Relaxed structures: HfMoO5

A uniaxial stress strained HfMoO5 along [100]. Positive strain is tensile. Indices refer to the conventional cell of the ordered crystal (Pm). The atoms and the rest of the lattice relaxed, so that the only stress is the imposed one.

HfMoO5 (Pm), -4.5% uniaxial strain along [100], relaxed in PBE (VASP):
{"group": "Pm", "cell": {"a": 3.786, "b": 3.81, "c": 6.711, "beta": 98.06}, "sites": [["Hf", "1a", 0.2977, 0, 0.2101], ["Mo", "1a", 0.7095, 0, 0.7779], ["O", "1a", 0.2021, 0, 0.8397], ["O", "1a", 0.6017, 0, 0.5137], ["O", "1a", 0.7563, 0, 0.0898], ["O", "1b", 0.2375, 0.5, 0.2778], ["O", "1b", 0.6951, 0.5, 0.7911]]}

HfMoO5 (Pm), -4.5% uniaxial strain along [100], other dimensions held, relaxed in PBE (VASP):
{"group": "Pm", "cell": {"a": 3.786, "b": 3.797, "c": 6.556, "beta": 98.91}, "sites": [["Hf", "1a", 0.2961, 0, 0.2103], ["Mo", "1a", 0.7133, 0, 0.7793], ["O", "1a", 0.2031, 0, 0.8397], ["O", "1a", 0.6087, 0, 0.5085], ["O", "1a", 0.7552, 0, 0.0918], ["O", "1b", 0.2308, 0.5, 0.2793], ["O", "1b", 0.6927, 0.5, 0.7912]]}
